Relaxed structures: Y3Fe4B4C3

The amount of F in Y3Fe4B4C3 was varied, by putting it in place of one B atom (site 1 of 2) in cells of 28 and 14 atoms. In each cell the atoms and the lattice relaxed.

F substituting for B (site 1 of 2) in Y3Fe4B4C3 (I4/mmm), 12.5% F, spin-polarized, relaxed in PBEsol:
28
Lattice="-3.4628 3.4628 0 -3.4626 -3.4626 0 1.7313 1.7313 13.7277" pbc="T T T"
B -1.731 -1.731 1.409
B -1.731 1.731 1.408
Fe -3.464 -1.662 2.671
Fe -5.125 -0.001 2.671
Fe -1.8 0.001 2.671
Fe -3.462 1.663 2.671
F 0 0 3.87
B -3.463 0 4.159
Y -1.731 -1.731 5.703
C -3.463 0 5.653
Y -1.731 1.731 5.707
C 0 0 6.104
C -1.731 -1.731 8.155
Y -3.463 0 8.246
C -1.731 1.731 8.152
Y 0 0 8.334
B -1.731 -1.731 9.655
B -1.731 1.731 9.653
Fe -1.735 0.002 10.943
Fe -3.461 1.728 10.943
Fe -0.002 1.735 10.943
Fe -1.728 3.461 10.943
B -3.463 0 12.171
B 0 0 12.171
Y -1.731 -1.731 13.651
C -3.463 0 13.659
C 0 0 13.659
Y -1.731 1.731 13.67

F substituting for B (site 1 of 2) in Y3Fe4B4C3 (I4/mmm), 25% F, spin-polarized, relaxed in PBEsol:
14
Lattice="0 -3.4455 0 -3.4455 0 0 1.7228 -1.7228 -15.401" pbc="T T T"
B 0 -3.446 -14.214
Fe -1.723 -3.446 -12.955
Fe 0 -1.723 -12.955
F -1.723 -1.723 -11.575
Y 0 -3.446 -8.284
C -1.723 -1.723 -8.108
C 0 -3.446 -5.822
Y -1.723 -1.723 -5.719
B 0 -3.446 -4.333
Fe -1.723 -3.446 -3.028
Fe 0 -1.723 -3.028
B -1.723 -1.723 -1.783
Y 0 -3.446 -0.307
C -1.723 -1.723 -0.296
